Computed properties of Na2Li2NpO5 (Cm)

This crystal was built from Na4NpO5 (I4/m) by replacing 50% of the Na by Li in an ordered pattern.

How was it computed?
Structure relaxed by PBEsol in our DFT code. Also run on that structure: the hybrid HSE06 (VASP).

Computing times, on virtual CPUs of a shared AMD EPYC server
Method | k-points | One run
PBEsol (our DFT code) | 6×6×6 | 2.9 min on 1 CPU
r2SCAN (our DFT code) | 6×6×6 | 88 s on 2 CPUs
HSE06 (VASP) | 3×3×3 | not given
HISS (our DFT code) | 4×4×4 | 2.7 min on 4 CPUs
One run is the wall time to compute the 10-atom cell from scratch, at fixed geometry with those k-points, plus any analysis of its bands, orbitals and charges, which differs between methods. Semilocal runs correct the energies, forces and stresses of HISS (our DFT code) for a coarse k-mesh, and a single run's time leaves them out.

In compounds of U, Np and Pu the orbital moment opposes the spin and is usually the larger, so a spin moment doesn't compare with a measured moment. Spin-orbit coupling is strong in a 5f shell, and a method leaves it out unless its name or settings say otherwise. Spin-orbit coupling splits 5f bands by about 1 eV, so the gaps, masses and densities of states of a method without it are rough. PBEsol: Without a Hubbard U, the 5f levels lie too near the Fermi level, and PBEsol's volumes for magnetic 5f compounds are typically 4 to 5% below the measured ones. HSE06: A partly filled 5f shell can settle in one of several states, which need not be the lowest, nor the same in every cell. Bulk Na2Li2NpO5 was computed with parallel spins. At its relaxed geometry under PBEsol, the lower of two antiparallel starts ends within 15 meV per magnetic atom, so the true order is left open.

Where are the atoms?
Monoclinic, Cm (No. 8), with a = 10.065 Å, b = 4.486 Å, c = 7.124 Å, β = 134.1°
O 2a (0.5125, 0, 0.031), 2a (0.0961, 0, 0.829), 2a (0.2769, 0, 0.352), 2a (0.7534, 0, 0.658), 2a (0.9154, 0, 0.178)
Li 2a (0.3749, 0, 0.164), 2a (0.7845, 0, 0.406)
Na 2a (0.1901, 0, 0.602), 2a (0.5857, 0, 0.767)
Np 2a (0.0105, 0, 0.012)

What is known of its stability?
At 0 K, PBEsol finds no imaginary vibration at the zone centre. Its PBEsol energy of mixing from Na4NpO5 and Li4NpO5 in the I4/m structure is +27 meV/atom.

What does the calculation predict?
Band gap (eV): PBEsol gives 0.70, HSE06 gives 4.11
Formation energy (eV/atom): PBEsol gives −2.293
Spin moment per atom (μB): PBEsol gives 0.10, HSE06 gives 0.10
Volume per atom (Å³): PBEsol gives 11.56

In PBEsol the valence edge is mainly Np f; the conduction edge is mainly Np f. The Bethe-Salpeter method HSE06+BSE in the program VASP has no result, as it failed a test of convergence.